Relaxed structures: La5ScSb6

In La5ScSb6, every Sb atom was replaced by P or As. Each began in the structure of La5ScSb6, and the atoms and the lattice relaxed within its symmetry.

La5ScP6 (C2/m), relaxed in PBEsol (VASP):
{"group": "C2/m", "cell": {"a": 7.187, "b": 12.45, "c": 7.187, "beta": 109.54}, "sites": [["La", "2a", 0, 0, 0], ["La", "4g", 0, 0.3313, 0], ["La", "4h", 0, 0.1658, 0.5], ["P", "4i", 0.2372, 0.5, 0.2579], ["P", "8j", 0.2387, 0.3409, 0.7397], ["Sc", "2d", 0, 0.5, 0.5]]}

La5ScAs6 (C2/m), relaxed in PBEsol (VASP):
{"group": "C2/m", "cell": {"a": 7.356, "b": 12.745, "c": 7.359, "beta": 109.55}, "sites": [["As", "4i", 0.2375, 0.5, 0.2571], ["As", "8j", 0.2391, 0.3405, 0.7398], ["La", "2a", 0, 0, 0], ["La", "4g", 0, 0.3307, 0], ["La", "4h", 0, 0.1657, 0.5], ["Sc", "2d", 0, 0.5, 0.5]]}

La5ScAs6 (C2/m), held on the lattice of La5ScSb6, relaxed in r2SCAN (VASP):
{"group": "C2/m", "cell": {"a": 7.911, "b": 13.703, "c": 7.915, "beta": 109.56}, "sites": [["As", "4i", 0.2402, 0.5, 0.2569], ["As", "8j", 0.2412, 0.3397, 0.7426], ["La", "2a", 0, 0, 0], ["La", "4g", 0, 0.3357, 0], ["La", "4h", 0, 0.1671, 0.5], ["Sc", "2d", 0, 0.5, 0.5]]}

La5ScAs6 (C2/m), held on the lattice of La5ScSb6, relaxed in PBEsol (VASP):
{"group": "C2/m", "cell": {"a": 7.775, "b": 13.489, "c": 7.786, "beta": 109.63}, "sites": [["As", "4i", 0.2403, 0.5, 0.2571], ["As", "8j", 0.2413, 0.3395, 0.7424], ["La", "2a", 0, 0, 0], ["La", "4g", 0, 0.3342, 0], ["La", "4h", 0, 0.1666, 0.5], ["Sc", "2d", 0, 0.5, 0.5]]}
